Relaxed structures: ZrFe6Ge6

In ZrFe6Ge6, a fraction x of the Ge atoms was replaced by Si. Every composition used one cell of 13 atoms with 6 of these sites, and the atoms and the lattice relaxed.

ZrFe6Ge6 (P6/mmm), spin-polarized, relaxed in PBEsol (GPAW):
{"group": "P6/mmm", "cell": {"a": 4.971, "c": 7.963}, "sites": [["Fe", "6i", 0, 0.5, 0.2493], ["Ge", "2c", "1/3", "2/3", 0], ["Ge", "2d", "1/3", "2/3", 0.5], ["Ge", "2e", 0, 0, 0.3414], ["Zr", "1a", 0, 0, 0]]}

ZrFe6Si6 (P6/mmm), spin-polarized, not the ground state, relaxed in PBEsol (GPAW):
{"group": "P6/mmm", "cell": {"a": 4.852, "c": 7.7}, "sites": [["Fe", "6i", 0, 0.5, 0.2501], ["Si", "2c", "1/3", "2/3", 0], ["Si", "2d", "1/3", "2/3", 0.5], ["Si", "2e", 0, 0, 0.3459], ["Zr", "1a", 0, 0, 0]]}
